Relaxed structures from a DFT study of Y on Si's site in Si3N4 (P31c)

They can include metastable forms and reference structures, such as a clean host or a free molecule. Learned potentials proposed many of the starting structures, and made any amorphous part.

A periodic cell (N96Si71Y, charge -1), relaxed in r2SCAN:
168
Lattice="0 13.4278 0 11.6288 6.7139 0 -3.8763 6.7139 -11.2395" pbc="T T T"
Si 2.528 23.599 -11.235
N 5.312 13.401 -11.059
N -2.792 8.897 -11.042
N 1.262 11.338 -11.017
N -2.425 13.584 -10.95
N 1.211 15.573 -11.027
N -2.613 17.998 -11.023
N 4.905 18.176 -10.978
N 1.421 20.134 -11.02
N 5.067 22.287 -11.02
N 2.721 9.371 -9.7
N -1.653 11.135 -9.717
N 2.861 13.139 -9.711
N -1.139 16.068 -9.716
N 2.163 17.84 -9.701
N -1.025 19.838 -9.707
N 6.724 19.842 -9.712
N 6.069 24.549 -9.72
Si 1.33 12.322 -9.592
Si -1.617 12.881 -9.596
Si 6.132 12.865 -9.613
N 0.019 13.444 -9.579
N 7.778 13.396 -9.605
Si 0.325 15.144 -9.595
Si -2.547 19.001 -9.608
Si 5.157 19.058 -9.59
Si 2.241 19.578 -9.59
Si 4.18 21.874 -9.584
Si 8.071 15.099 -9.524
N 3.847 20.2 -9.534
N 6.623 15.893 -9.401
N 0.022 8.955 -8.757
N 7.748 22.381 -8.755
N 3.872 15.679 -8.713
Si -2.307 16.314 -8.462
Si -0.225 7.271 -8.425
Si 1.579 9.619 -8.43
Si -1.322 9.997 -8.447
Si 3.664 13.987 -8.424
Si 2.523 16.716 -8.425
Si 7.53 20.691 -8.438
Si 6.404 23.424 -8.439
Si 5.442 16.321 -8.328
N -2.547 8.798 -8.207
N 1.212 11.304 -8.209
N -2.458 13.442 -8.206
N 5.295 13.433 -8.208
N 1.246 15.552 -8.206
N -2.663 17.999 -8.218
N 5.082 18.029 -8.188
N 1.412 20.162 -8.199
N 5.122 22.278 -8.205
N -1.019 7.015 -6.886
N 2.183 9.032 -6.899
N -1.16 10.809 -6.911
N 6.593 10.814 -6.904
N 2.845 13.729 -6.897
N -1.686 15.742 -6.942
N 2.712 17.534 -6.89
N 6.719 20.449 -6.909
Si 2.241 7.297 -6.781
Si 0.309 11.733 -6.789
Si 8.061 11.736 -6.803
N -0.004 13.434 -6.779
N 7.747 13.437 -6.8
Si -1.636 14.01 -6.794
Si 6.108 14.006 -6.776
Si 9.082 14.538 -6.782
Si 1.318 14.554 -6.787
N 5.966 15.728 -6.774
Si 4.184 18.45 -6.776
N 3.872 20.152 -6.761
Si 5.191 21.271 -6.79
N 0.016 17.918 -5.972
N 3.869 11.189 -5.937
N 7.738 17.882 -5.923
Si -1.341 16.893 -5.702
Si -0.213 6.163 -5.613
Si 2.52 10.159 -5.627
Si 5.445 10.541 -5.629
Si 3.646 12.874 -5.616
Si 6.376 16.862 -5.57
Si 1.572 17.248 -5.619
Si 9.319 17.224 -5.643
Si 7.512 19.576 -5.638
N 1.421 6.703 -5.388
N 5.082 8.854 -5.406
N 1.242 11.32 -5.407
N 9.006 11.326 -5.428
N 5.294 13.378 -5.396
N 8.95 15.544 -5.404
N 1.214 15.56 -5.4
N 5.096 18.02 -5.384
N 9.158 20.106 -5.423
N -1.177 16.055 -4.217
N -1.02 6.387 -4.073
N 2.717 9.329 -4.107
N 6.057 11.106 -4.094
N 2.831 13.123 -4.085
N 2.169 17.828 -4.079
N 9.99 17.776 -4.141
N 6.681 19.829 -4.126
Si 2.235 6.135 -3.961
N 3.86 6.712 -3.966
Si 4.184 8.408 -3.987
Si 1.297 12.309 -3.978
Si 9.076 12.279 -3.971
Si 6.115 12.838 -3.97
N -0.038 13.421 -3.974
N 7.754 13.407 -3.982
Si 0.273 15.133 -3.99
Si 8.062 15.115 -3.973
N 6.599 16.046 -4.048
Si 5.17 19.018 -3.982
Si 9.972 19.499 -4.02
N 7.694 8.893 -3.232
N 0.014 8.938 -3.14
N 3.877 15.664 -3.149
Si 9.271 9.526 -2.972
Si 7.507 7.202 -2.841
Si -0.217 7.259 -2.797
Si 1.582 9.594 -2.83
Si 6.386 9.958 -2.837
Si 3.638 13.986 -2.81
Si 5.44 16.324 -2.798
Si 2.523 16.687 -2.815
Si 10.29 16.681 -2.832
N 1.432 6.747 -2.572
N 5.097 8.82 -2.595
N 8.949 11.232 -2.594
N 1.215 11.275 -2.608
N 5.281 13.451 -2.591
N 1.234 15.532 -2.61
N 9.001 15.545 -2.604
N 5.099 18.014 -2.593
N 9.055 19.885 -2.635
N 9.974 8.706 -1.714
N 2.794 4.03 -1.275
N 6.719 7.024 -1.287
Si 9.976 7.106 -1.314
N 2.22 9.045 -1.304
N 6.57 10.795 -1.315
N 2.832 13.764 -1.264
N 10.601 13.789 -1.268
N 6.034 15.759 -1.26
N 10.481 17.492 -1.289
Si 4.209 5.011 -1.169
N 3.88 6.709 -1.157
Si 2.261 7.318 -1.151
Si 5.189 7.838 -1.17
Si 0.337 11.677 -1.17
Si 8.016 11.756 -1.178
N 0.009 13.353 -1.181
N 7.726 13.47 -1.224
Si 6.106 14.028 -1.172
Si 1.267 14.548 -1.172
Si 9.058 14.566 -1.17
N 0.237 4.709 -0.482
N 3.884 11.208 -0.326
N 7.757 17.91 -0.319
Y 10.312 10.02 -0.127
Si 1.606 3.872 -0.022
Si 7.535 6.17 -0.009
Si 2.553 10.154 -0.016
Si 5.453 10.548 -0.009
Si 3.655 12.893 -0.003
Si 11.463 12.966 0
Si 9.327 17.252 -0.008

A periodic cell (N96Si71Y, charge +1, atomic moments summing to 1.4 μB), relaxed in r2SCAN:
168
Lattice="0 13.4278 0 11.6288 6.7139 0 -3.8763 6.7139 -11.2395" pbc="T T T"
Si 2.522 23.577 -11.228
N -2.708 8.853 -11.016
N 1.266 11.336 -11.019
N -2.47 13.435 -11.019
N 5.28 13.453 -11.034
N 1.251 15.562 -11.006
Y 4.636 15.932 -11.006
N -2.62 18.008 -11.022
N 5.068 18.119 -11.032
N 1.436 20.093 -11.026
N 5.078 22.274 -11.017
N 2.715 9.34 -9.699
N -1.696 11.111 -9.715
N 2.855 13.129 -9.702
N -1.148 16.048 -9.718
N 2.207 17.808 -9.701
N -1.021 19.822 -9.713
N 6.729 19.833 -9.698
N 6.057 24.548 -9.72
Si 1.313 12.308 -9.587
Si -1.646 12.843 -9.602
Si 6.119 12.853 -9.593
N -0.006 13.43 -9.592
N 7.751 13.418 -9.614
Si 0.315 15.13 -9.589
Si 7.97 15.168 -9.61
N 6.47 15.912 -9.583
Si -2.554 19.018 -9.608
Si 5.208 18.999 -9.611
Si 2.259 19.562 -9.591
N 3.879 20.153 -9.559
Si 4.187 21.849 -9.586
N -0.002 8.947 -8.754
N 7.747 22.38 -8.755
N 3.885 15.663 -8.713
Si -0.224 7.261 -8.439
Si 1.563 9.604 -8.43
Si -1.366 9.973 -8.447
Si 3.654 13.943 -8.386
Si -2.308 16.315 -8.448
Si 2.505 16.705 -8.388
Si 7.53 20.693 -8.431
Si 6.4 23.42 -8.434
Si 5.511 16.329 -8.294
N -2.651 8.827 -8.234
N 1.207 11.294 -8.209
N 5.287 13.414 -8.188
N -2.456 13.452 -8.216
N 1.245 15.532 -8.2
N -2.672 18.002 -8.227
N 5.09 18.012 -8.183
N 1.421 20.155 -8.212
N 5.122 22.266 -8.207
N -1.034 7.022 -6.909
N 2.177 9.028 -6.899
N -1.169 10.799 -6.916
N 6.589 10.809 -6.899
N 2.842 13.726 -6.876
N -1.685 15.741 -6.921
N 2.721 17.522 -6.878
N 6.722 20.449 -6.899
Si 2.238 7.297 -6.785
Si 0.302 11.714 -6.787
Si 8.065 11.716 -6.804
N -0.007 13.423 -6.775
N 7.742 13.422 -6.802
Si -1.64 14.01 -6.793
Si 6.106 13.99 -6.761
Si 1.311 14.544 -6.77
Si 9.062 14.554 -6.814
N 6.014 15.72 -6.774
Si 4.193 18.449 -6.77
N 3.873 20.15 -6.77
Si 5.198 21.272 -6.785
N 0.007 17.91 -5.958
N 3.873 11.181 -5.926
N 7.737 17.894 -5.917
Si -1.344 16.875 -5.654
Si -0.226 6.166 -5.631
Si 2.519 10.151 -5.623
Si 5.449 10.537 -5.615
Si 3.647 12.86 -5.6
Si 6.389 16.872 -5.556
Si 9.316 17.231 -5.644
Si 1.566 17.251 -5.607
Si 7.519 19.585 -5.625
N 1.419 6.69 -5.404
N 5.091 8.849 -5.396
N 1.243 11.315 -5.404
N 9.004 11.318 -5.428
N 5.292 13.377 -5.385
N 1.21 15.561 -5.397
N 8.937 15.55 -5.417
N 5.108 18.032 -5.377
N 9.166 20.11 -5.416
N -1.03 6.407 -4.097
N 2.719 9.327 -4.096
N 6.067 11.102 -4.072
N 2.839 13.117 -4.077
N -1.154 16.054 -4.138
N 2.178 17.826 -4.078
N 9.976 17.791 -4.134
N 6.703 19.838 -4.094
Si 2.233 6.132 -3.976
N 3.865 6.717 -3.964
Si 4.19 8.418 -3.979
Si 1.313 12.295 -3.973
Si 9.074 12.297 -4
Si 6.115 12.835 -3.964
N -0.015 13.419 -3.969
N 7.748 13.424 -3.992
Si 0.3 15.132 -3.978
Si 8.062 15.133 -3.979
N 6.596 16.055 -4.042
Si 5.181 19.024 -3.965
Si 9.989 19.513 -4.016
N 7.768 8.926 -3.167
N 0.006 8.939 -3.13
N 3.877 15.666 -3.129
Si 7.549 7.239 -2.836
Si -0.228 7.256 -2.814
Si 1.576 9.587 -2.824
Si 9.358 9.591 -2.843
Si 6.433 9.958 -2.826
Si 3.641 13.983 -2.804
Si 5.438 16.325 -2.789
Si 2.52 16.69 -2.809
Si 10.289 16.693 -2.833
N 1.419 6.736 -2.591
N 5.126 8.827 -2.589
N 1.214 11.27 -2.597
N 8.949 11.286 -2.626
N 5.285 13.439 -2.585
N 1.245 15.525 -2.6
N 8.999 15.556 -2.606
N 5.09 18.016 -2.577
N 9.129 19.991 -2.62
N 9.915 8.869 -1.426
N 2.737 4.062 -1.268
Si 10.021 7.207 -1.284
N 2.204 9.025 -1.289
N 2.842 13.745 -1.266
N 10.582 13.763 -1.283
N 6.033 15.749 -1.255
N 10.476 17.505 -1.287
Si 4.186 5.001 -1.158
N 3.878 6.712 -1.154
N 6.77 7.079 -1.249
Si 2.239 7.293 -1.171
Si 5.191 7.84 -1.171
N 6.677 10.727 -1.238
Si 0.331 11.684 -1.169
Si 8.119 11.794 -1.189
N 0.018 13.377 -1.174
N 7.733 13.476 -1.219
Si 6.102 14.022 -1.171
Si 1.297 14.559 -1.158
Si 9.063 14.579 -1.181
N 0.149 4.614 -0.506
N 3.881 11.19 -0.332
N 7.76 17.886 -0.321
Si 1.565 3.799 -0.003
Si 7.523 6.118 0
Si 2.531 10.147 -0.01
Si 5.437 10.553 0
Si 3.654 12.882 -0.004
Si 11.364 12.9 -0.002
Si 9.336 17.233 -0.008

A periodic cell (N96Si71Y, charge +3), relaxed in r2SCAN:
168
Lattice="0 13.4278 0 11.6288 6.7139 0 -3.8763 6.7139 -11.2395" pbc="T T T"
Si 3.648 12.832 -11.238
Si 1.562 17.269 -11.233
N 5.4 18.286 -11.166
Si 2.534 23.577 -11.23
Si -1.84 10.297 -11.123
N -2.479 13.296 -11.057
Si 7.466 19.825 -11.14
N -2.703 8.885 -11.042
N 1.263 11.329 -11.022
N 5.271 13.485 -11.027
N 1.274 15.568 -10.999
Y 4.562 15.847 -11.025
N -2.615 18.028 -11.024
N 1.442 20.09 -11.021
N 5.081 22.285 -11.018
N 2.716 9.34 -9.701
N -1.651 11.099 -9.67
N 2.859 13.137 -9.703
N -1.145 16.045 -9.724
N 2.296 17.807 -9.733
N -1.021 19.846 -9.72
N 6.064 24.566 -9.722
Si 1.322 12.313 -9.585
Si -1.628 12.853 -9.586
Si 6.133 12.873 -9.59
N -0.002 13.431 -9.609
N 7.752 13.456 -9.625
Si 0.321 15.133 -9.589
Si 7.954 15.19 -9.599
N 6.456 15.964 -9.64
Si -2.562 19.047 -9.613
Si 2.27 19.566 -9.592
N 6.736 19.948 -9.616
N 3.894 20.158 -9.59
Si 4.193 21.871 -9.579
Si 5.248 19.115 -9.488
N -0.002 8.952 -8.76
N 3.895 15.661 -8.722
N 7.768 22.419 -8.74
Si -0.215 7.256 -8.437
Si 1.572 9.61 -8.423
Si -1.35 9.955 -8.361
Si 3.662 13.938 -8.379
Si -2.285 16.351 -8.443
Si 2.519 16.702 -8.391
Si 6.404 23.446 -8.427
Si 5.516 16.32 -8.311
Si 7.562 20.765 -8.346
N -2.661 8.846 -8.228
N 1.205 11.297 -8.212
N 5.298 13.43 -8.189
N -2.445 13.456 -8.214
N 1.252 15.543 -8.206
N -2.659 18.032 -8.233
N 5.09 18.012 -8.203
N 1.431 20.152 -8.218
N 5.133 22.273 -8.204
N -1.028 7.034 -6.911
N 2.183 9.031 -6.898
N -1.153 10.809 -6.882
N 6.593 10.825 -6.897
N 2.848 13.731 -6.876
N -1.67 15.749 -6.927
N 2.727 17.526 -6.889
N 6.733 20.475 -6.859
Si 2.249 7.3 -6.788
Si 0.321 11.729 -6.776
Si 8.069 11.736 -6.813
N 0.009 13.429 -6.788
N 7.748 13.431 -6.795
Si -1.613 14.019 -6.786
Si 6.121 13.994 -6.76
Si 1.319 14.55 -6.774
Si 9.057 14.552 -6.808
N 6.036 15.731 -6.796
Si 4.186 18.458 -6.764
N 3.884 20.156 -6.782
Si 5.197 21.287 -6.769
N 0.016 17.915 -5.956
N 3.878 11.188 -5.923
N 7.751 17.904 -5.92
Si -1.335 16.879 -5.659
Si -0.217 6.17 -5.641
Si 2.528 10.153 -5.617
Si 5.453 10.55 -5.616
Si 3.653 12.867 -5.597
Si 6.404 16.878 -5.568
Si 9.321 17.24 -5.62
Si 1.572 17.255 -5.615
Si 7.539 19.591 -5.606
N 1.426 6.697 -5.407
N 5.091 8.864 -5.388
N 1.255 11.316 -5.399
N 9.016 11.323 -5.449
N 5.294 13.393 -5.385
N 1.226 15.568 -5.403
N 8.954 15.557 -5.416
N 5.118 18.034 -5.393
N 9.184 20.118 -5.415
N -1.027 6.411 -4.101
N 2.718 9.327 -4.086
N 6.072 11.115 -4.071
N 2.849 13.122 -4.072
N -1.145 16.05 -4.144
N 6.605 16.056 -4.055
N 2.198 17.831 -4.086
N 9.977 17.804 -4.117
N 6.715 19.831 -4.085
Si 2.251 6.137 -3.992
N 3.876 6.72 -3.964
Si 4.19 8.421 -3.977
Si 1.32 12.303 -3.973
Si 9.069 12.313 -4.045
Si 6.125 12.849 -3.974
N 0 13.424 -3.976
N 7.754 13.432 -3.979
Si 0.311 15.126 -3.997
Si 8.067 15.132 -3.995
Si 5.19 19.03 -3.983
Si 10.01 19.528 -4.013
N 7.763 8.912 -3.186
N 0.008 8.951 -3.12
N 3.894 15.664 -3.118
Si -0.206 7.271 -2.855
Si 9.349 9.567 -2.872
Si 6.434 9.944 -2.859
Si 2.531 16.676 -2.85
Si 7.556 7.23 -2.836
Si 1.584 9.601 -2.814
Si 3.66 13.975 -2.806
Si 5.461 16.323 -2.8
Si 10.288 16.709 -2.825
N 8.919 11.267 -2.695
N 1.416 6.711 -2.598
N 5.123 8.842 -2.583
N 1.226 11.28 -2.591
N 5.304 13.435 -2.576
N 1.246 15.542 -2.609
N 8.991 15.569 -2.61
N 5.115 18.018 -2.591
N 9.142 20.007 -2.62
N 9.884 8.895 -1.412
N 2.771 4.08 -1.287
Si 10.027 7.221 -1.287
N 2.183 9.007 -1.269
Si 8.063 11.781 -1.339
N 2.851 13.763 -1.265
N 10.606 13.831 -1.281
N 6.057 15.743 -1.26
N 10.48 17.514 -1.282
Si 4.251 5.045 -1.185
N 3.884 6.724 -1.158
N 6.777 7.098 -1.24
Si 2.243 7.275 -1.191
Si 5.193 7.857 -1.171
N 6.712 10.697 -1.221
Si 0.335 11.701 -1.171
N 0.016 13.393 -1.179
N 7.758 13.442 -1.183
Si 6.104 14.017 -1.162
Si 1.292 14.544 -1.2
Si 9.031 14.617 -1.193
N 10.45 11.658 -0.506
N 3.888 11.191 -0.327
N 7.764 17.892 -0.325
Si 2.525 10.153 -0.007
Si 3.654 12.884 -0.002
Si 9.344 17.25 -0.005

A periodic cell (N96Si71Y, atomic moments summing to 0.7 μB), relaxed in r2SCAN:
168
Lattice="0 13.4278 0 11.6288 6.7139 0 -3.8763 6.7139 -11.2395" pbc="T T T"
Si 2.522 23.576 -11.227
N -2.71 8.852 -11.018
N 1.266 11.333 -11.019
N -2.471 13.434 -11.02
N 5.281 13.451 -11.033
N 1.252 15.564 -11.007
Y 4.655 15.939 -11.005
N -2.62 18.009 -11.024
N 5.075 18.123 -11.032
N 1.433 20.095 -11.022
N 5.078 22.275 -11.015
N 2.716 9.337 -9.699
N -1.696 11.109 -9.718
N 2.855 13.131 -9.702
N -1.146 16.049 -9.718
N 2.209 17.809 -9.702
N -1.023 19.822 -9.711
N 6.73 19.83 -9.698
N 6.058 24.549 -9.718
Si 1.312 12.309 -9.589
Si -1.643 12.841 -9.609
Si 6.129 12.859 -9.592
N -0.004 13.428 -9.595
N 7.752 13.42 -9.615
Si 0.316 15.126 -9.592
Si 7.973 15.159 -9.609
N 6.473 15.909 -9.575
Si -2.564 19.022 -9.61
Si 5.204 19.002 -9.609
Si 2.263 19.564 -9.591
N 3.88 20.151 -9.558
Si 4.187 21.841 -9.585
N -0.004 8.947 -8.753
N 7.749 22.382 -8.752
N 3.884 15.664 -8.711
Si -0.226 7.26 -8.436
Si 1.563 9.601 -8.43
Si -1.37 9.973 -8.45
Si 3.656 13.944 -8.386
Si -2.306 16.317 -8.447
Si 2.506 16.706 -8.389
Si 7.531 20.692 -8.434
Si 6.4 23.421 -8.433
Si 5.512 16.328 -8.29
N -2.65 8.825 -8.231
N 1.209 11.292 -8.211
N 5.287 13.414 -8.186
N -2.455 13.45 -8.221
N 1.245 15.533 -8.202
N -2.672 18.003 -8.228
N 5.092 18.011 -8.179
N 1.419 20.154 -8.212
N 5.122 22.265 -8.207
N -1.035 7.021 -6.906
N 2.178 9.025 -6.899
N -1.169 10.797 -6.915
N 6.591 10.807 -6.898
N 2.841 13.724 -6.876
N -1.685 15.74 -6.92
N 2.72 17.521 -6.877
N 6.723 20.448 -6.9
Si 2.242 7.291 -6.787
Si 0.302 11.715 -6.79
Si 8.066 11.724 -6.803
N -0.006 13.419 -6.785
N 7.744 13.421 -6.797
Si -1.635 14.006 -6.799
Si 6.116 13.984 -6.761
Si 1.307 14.541 -6.773
Si 9.056 14.55 -6.811
N 6.016 15.718 -6.771
Si 4.192 18.452 -6.769
N 3.873 20.149 -6.766
Si 5.194 21.267 -6.787
N 0.006 17.908 -5.954
N 3.874 11.18 -5.925
N 7.739 17.892 -5.916
Si -1.346 16.873 -5.651
Si -0.226 6.165 -5.628
Si 2.521 10.148 -5.623
Si 5.452 10.536 -5.614
Si 3.649 12.86 -5.599
Si 6.391 16.869 -5.553
Si 1.565 17.249 -5.605
Si 9.318 17.228 -5.64
Si 7.52 19.584 -5.625
N 1.419 6.689 -5.403
N 5.092 8.848 -5.398
N 1.244 11.31 -5.407
N 9.005 11.317 -5.428
N 5.291 13.378 -5.384
N 8.941 15.549 -5.414
N 1.211 15.559 -5.4
N 5.108 18.028 -5.377
N 9.167 20.108 -5.421
N -1.03 6.407 -4.096
N 2.721 9.325 -4.095
N 6.067 11.106 -4.073
N 2.838 13.115 -4.077
N -1.152 16.05 -4.136
N 2.179 17.826 -4.076
N 9.976 17.791 -4.13
N 6.704 19.837 -4.095
Si 2.237 6.134 -3.975
N 3.867 6.716 -3.962
Si 4.193 8.413 -3.979
Si 1.307 12.297 -3.977
Si 9.068 12.3 -3.999
Si 6.121 12.841 -3.963
N -0.014 13.418 -3.981
N 7.748 13.423 -3.987
Si 0.303 15.123 -3.98
Si 8.064 15.123 -3.978
N 6.598 16.053 -4.038
Si 5.18 19.024 -3.966
Si 9.995 19.516 -4.018
N 7.767 8.925 -3.171
N 0.006 8.938 -3.13
N 3.876 15.665 -3.128
Si 7.551 7.238 -2.838
Si -0.229 7.255 -2.809
Si 1.577 9.585 -2.821
Si 9.358 9.59 -2.84
Si 6.435 9.96 -2.828
Si 3.641 13.981 -2.803
Si 5.438 16.324 -2.788
Si 2.517 16.69 -2.804
Si 10.288 16.691 -2.829
N 1.421 6.74 -2.593
N 5.129 8.828 -2.59
N 1.215 11.269 -2.602
N 8.947 11.284 -2.628
N 5.285 13.44 -2.583
N 1.247 15.521 -2.601
N 8.996 15.557 -2.603
N 5.091 18.016 -2.577
N 9.128 19.988 -2.624
N 9.916 8.863 -1.428
N 2.743 4.058 -1.265
N 6.769 7.08 -1.25
Si 10.026 7.2 -1.288
N 2.204 9.023 -1.287
N 2.841 13.743 -1.266
N 10.581 13.767 -1.281
N 6.032 15.747 -1.254
N 10.476 17.503 -1.285
Si 4.186 5.004 -1.158
N 3.879 6.712 -1.155
Si 2.241 7.289 -1.169
Si 5.188 7.84 -1.172
N 6.679 10.728 -1.241
Si 0.332 11.69 -1.174
Si 8.124 11.799 -1.189
N 0.018 13.374 -1.183
N 7.733 13.474 -1.21
Si 6.107 14.017 -1.168
Si 1.288 14.554 -1.157
Si 9.058 14.575 -1.179
N 0.153 4.616 -0.542
N 3.882 11.19 -0.33
N 7.76 17.886 -0.319
Si 1.554 3.801 -0.008
Si 7.525 6.121 0
Si 2.531 10.148 -0.011
Si 5.441 10.553 -0.003
Si 3.653 12.882 -0.002
Si 11.363 12.886 -0.006
Si 9.337 17.233 -0.004

A periodic cell (N96Si71Y, charge +2, atomic moments summing to 0.7 μB), relaxed in r2SCAN:
168
Lattice="0 13.4278 0 11.6288 6.7139 0 -3.8763 6.7139 -11.2395" pbc="T T T"
Si 7.416 19.736 -11.192
Si 2.529 23.574 -11.232
Si -1.916 10.323 -11.142
N -2.506 13.272 -11.073
N 5.384 18.197 -11.127
N -2.707 8.87 -11.042
N 1.255 11.326 -11.026
N 5.271 13.471 -11.031
N 1.268 15.569 -11.003
Y 4.606 15.882 -11.017
N -2.612 18.022 -11.028
N 1.439 20.09 -11.028
N 5.071 22.288 -11.021
N 2.713 9.335 -9.703
N -1.669 11.095 -9.678
N 2.849 13.135 -9.706
N -1.148 16.044 -9.726
N 2.279 17.808 -9.725
N -1.021 19.839 -9.723
N 6.06 24.563 -9.724
Si 1.31 12.312 -9.591
Si -1.652 12.851 -9.607
Si 6.13 12.869 -9.594
N -0.017 13.429 -9.616
N 7.754 13.442 -9.627
Si 0.317 15.13 -9.594
Si 7.957 15.175 -9.597
N 6.463 15.932 -9.61
Si -2.56 19.037 -9.615
Si 2.267 19.566 -9.596
N 6.708 19.956 -9.644
N 3.888 20.147 -9.593
Si 4.192 21.856 -9.588
Si 5.241 19.077 -9.545
N -0.003 8.95 -8.76
N 3.89 15.658 -8.72
N 7.761 22.419 -8.742
Si -0.218 7.255 -8.441
Si 1.57 9.608 -8.427
Si -1.354 9.953 -8.374
Si 3.657 13.937 -8.384
Si -2.292 16.345 -8.446
Si 2.516 16.701 -8.393
Si 7.542 20.755 -8.379
Si 6.397 23.442 -8.43
Si 5.513 16.322 -8.304
N -2.657 8.836 -8.23
N 1.199 11.295 -8.217
N 5.292 13.422 -8.19
N -2.457 13.457 -8.228
N 1.249 15.538 -8.21
N -2.658 18.027 -8.231
N 5.089 18.012 -8.206
N 1.428 20.154 -8.221
N 5.124 22.275 -8.207
N -1.03 7.031 -6.914
N 2.181 9.031 -6.901
N -1.16 10.807 -6.891
N 6.592 10.823 -6.897
N 2.844 13.726 -6.878
N -1.674 15.747 -6.929
N 2.726 17.526 -6.89
N 6.729 20.473 -6.874
Si 2.248 7.299 -6.793
Si 0.315 11.726 -6.782
Si 8.068 11.733 -6.81
N 0.001 13.427 -6.794
N 7.745 13.429 -6.799
Si -1.624 14.015 -6.799
Si 6.117 13.991 -6.762
Si 1.314 14.547 -6.778
Si 9.056 14.549 -6.808
N 6.026 15.727 -6.788
Si 4.19 18.46 -6.776
N 3.881 20.157 -6.783
Si 5.195 21.285 -6.777
N 0.011 17.915 -5.957
N 3.88 11.186 -5.921
N 7.744 17.904 -5.922
Si -1.34 16.879 -5.659
Si -0.221 6.173 -5.639
Si 2.528 10.152 -5.619
Si 5.457 10.548 -5.611
Si 3.652 12.865 -5.599
Si 6.397 16.878 -5.566
Si 9.316 17.238 -5.627
Si 1.569 17.257 -5.618
Si 7.53 19.594 -5.617
N 1.425 6.695 -5.413
N 5.093 8.862 -5.391
N 1.254 11.316 -5.406
N 9.011 11.322 -5.441
N 5.294 13.388 -5.385
N 1.223 15.567 -5.406
N 8.945 15.557 -5.42
N 5.113 18.037 -5.394
N 9.177 20.116 -5.424
N -1.028 6.421 -4.107
N 2.724 9.33 -4.088
N 6.079 11.115 -4.066
N 2.844 13.122 -4.075
N -1.147 16.048 -4.147
N 6.598 16.056 -4.053
N 2.191 17.833 -4.087
N 9.976 17.803 -4.128
N 6.708 19.838 -4.093
Si 2.244 6.144 -3.991
N 3.873 6.725 -3.963
Si 4.196 8.426 -3.974
Si 1.315 12.3 -3.976
Si 9.075 12.313 -4.029
Si 6.128 12.848 -3.97
N -0.006 13.421 -3.982
N 7.755 13.431 -3.984
Si 0.306 15.123 -4
Si 8.064 15.132 -3.991
Si 5.185 19.033 -3.984
Si 10.001 19.524 -4.021
N 7.77 8.923 -3.184
N 0.009 8.96 -3.155
N 3.885 15.665 -3.12
Si 9.361 9.574 -2.86
Si 2.522 16.677 -2.85
Si 7.553 7.237 -2.84
Si -0.222 7.285 -2.842
Si 1.577 9.595 -2.822
Si 6.451 9.961 -2.836
Si 3.655 13.976 -2.808
Si 5.452 16.324 -2.798
Si 10.288 16.705 -2.835
N 8.968 11.28 -2.663
N 1.408 6.721 -2.606
N 5.132 8.852 -2.581
N 1.227 11.278 -2.595
N 5.297 13.438 -2.581
N 1.241 15.536 -2.612
N 8.987 15.578 -2.615
N 5.101 18.019 -2.593
N 9.129 19.989 -2.628
N 9.885 8.861 -1.425
N 2.751 4.082 -1.29
Si 10.018 7.2 -1.294
N 2.177 9.005 -1.273
Si 8.152 11.806 -1.267
N 2.845 13.757 -1.269
N 10.603 13.852 -1.293
N 6.045 15.744 -1.261
N 10.478 17.509 -1.286
Si 4.235 5.044 -1.185
N 3.872 6.726 -1.16
N 6.768 7.091 -1.248
Si 2.221 7.269 -1.186
Si 5.188 7.856 -1.173
N 6.746 10.718 -1.208
Si 0.334 11.691 -1.174
N 0.013 13.381 -1.185
N 7.753 13.461 -1.194
Si 6.113 14.014 -1.169
Si 1.284 14.537 -1.2
Si 9.05 14.613 -1.196
N 3.894 11.187 -0.334
N 10.637 11.418 -0.331
N 7.757 17.893 -0.324
Si 7.52 6.121 -0.002
Si 2.529 10.148 -0.014
Si 5.454 10.557 -0.001
Si 3.656 12.88 -0.008
Si 9.338 17.247 -0.008
